Relaxed structures: W2Ti2C3Si

The amount of Nb in W2Ti2C3Si was varied, by putting it in place of one W atom (3-fold site) in cells of 48 and 16 atoms. In each cell the atoms and the lattice relaxed.

W2Ti2C3Si (P-3m1), relaxed in PBEsol (GPAW):
{"group": "P-3m1", "cell": {"a": 3.05, "c": 22.466}, "sites": [["C", "1a", 0, 0, 0], ["C", "1b", 0, 0, 0.5], ["C", "2d", "1/3", "2/3", 0.6113], ["C", "2d", "1/3", "2/3", 0.8867], ["Si", "2d", "1/3", "2/3", 0.2517], ["Ti", "2c", 0, 0, 0.1623], ["Ti", "2d", "1/3", "2/3", 0.4448], ["W", "2c", 0, 0, 0.3363], ["W", "2d", "1/3", "2/3", 0.0593]]}

Nb substituting for W (3-fold site) in W2Ti2C3Si (P-3m1), 8.33% Nb, relaxed in r2SCAN (VASP):
{"group": "P31m", "cell": {"a": 5.328, "c": 22.555}, "sites": [["C", "1a", 0, 0, 0.0006], ["C", "1a", 0, 0, 0.4988], ["C", "2b", "1/3", "2/3", 0.0008], ["C", "2b", "1/3", "2/3", 0.499], ["C", "3c", 0, 0.3313, 0.8875], ["C", "3c", 0, 0.334, 0.6105], ["C", "3c", 0, 0.6665, 0.1139], ["C", "3c", 0, 0.6667, 0.3873], ["Nb", "1a", 0, 0, 0.6662], ["Si", "3c", 0, 0.3328, 0.2518], ["Si", "3c", 0, 0.6478, 0.7493], ["Ti", "1a", 0, 0, 0.1631], ["Ti", "1a", 0, 0, 0.8363], ["Ti", "2b", "1/3", "2/3", 0.1632], ["Ti", "2b", "1/3", "2/3", 0.8393], ["Ti", "3c", 0, 0.3335, 0.4439], ["Ti", "3c", 0, 0.6681, 0.5543], ["W", "1a", 0, 0, 0.3349], ["W", "2b", "1/3", "2/3", 0.3348], ["W", "2b", "1/3", "2/3", 0.663], ["W", "3c", 0, 0.334, 0.0602], ["W", "3c", 0, 0.668, 0.9414]]}

Nb substituting for W (3-fold site) in W2Ti2C3Si (P-3m1), 8.33% Nb, relaxed in PBEsol (GPAW):
{"group": "P31m", "cell": {"a": 5.283, "c": 22.532}, "sites": [["C", "1a", 0, 0, 0.0005], ["C", "1a", 0, 0, 0.4988], ["C", "2b", "1/3", "2/3", 0.0007], ["C", "2b", "1/3", "2/3", 0.4991], ["C", "3c", 0, 0.3314, 0.8876], ["C", "3c", 0, 0.3341, 0.6099], ["C", "3c", 0, 0.6664, 0.1137], ["C", "3c", 0, 0.6667, 0.3881], ["Nb", "1a", 0, 0, 0.6655], ["Si", "3c", 0, 0.3327, 0.2515], ["Si", "3c", 0, 0.6494, 0.7495], ["Ti", "1a", 0, 0, 0.1625], ["Ti", "1a", 0, 0, 0.837], ["Ti", "2b", "1/3", "2/3", 0.1626], ["Ti", "2b", "1/3", "2/3", 0.8396], ["Ti", "3c", 0, 0.3335, 0.4442], ["Ti", "3c", 0, 0.6681, 0.5542], ["W", "1a", 0, 0, 0.3359], ["W", "2b", "1/3", "2/3", 0.3358], ["W", "2b", "1/3", "2/3", 0.6621], ["W", "3c", 0, 0.3332, 0.0597], ["W", "3c", 0, 0.6675, 0.9416]]}

Nb substituting for W (3-fold site) in W2Ti2C3Si (P-3m1), 25% Nb, relaxed in r2SCAN (VASP):
16
Lattice="3.0812 0 0 -1.5406 2.6684 0 0 0 22.6808" pbc="T T T"
W 0 1.779 1.291
C 1.541 0.889 2.5
Ti 0 0 3.603
Si 0 1.779 5.622
Nb 0 0 7.634
C 1.541 0.889 8.895
Ti 0 1.779 10.164
C 0 0 11.411
Ti 1.541 0.889 12.655
C 0 1.779 13.928
W 0 0 15.11
Si 1.541 0.889 16.98
Ti 0 0 18.98
C 0 1.779 20.087
W 1.541 0.889 21.29
C 0 0 22.634

Nb substituting for W (3-fold site) in W2Ti2C3Si (P-3m1), 25% Nb, relaxed in PBEsol (GPAW):
16
Lattice="3.0541 0 0 -1.527 2.6449 0 0 0 22.6576" pbc="T T T"
W 0 1.763 1.288
C 1.527 0.882 2.501
Ti 0 0 3.597
Si 0 1.763 5.619
Nb 0 0 7.642
C 1.527 0.882 8.893
Ti 0 1.763 10.149
C 0 0 11.393
Ti 1.527 0.882 12.626
C 0 1.763 13.89
W 0 0 15.068
Si 1.527 0.882 16.968
Ti 0 0 18.978
C 0 1.763 20.076
W 1.527 0.882 21.285
C 0 0 22.617
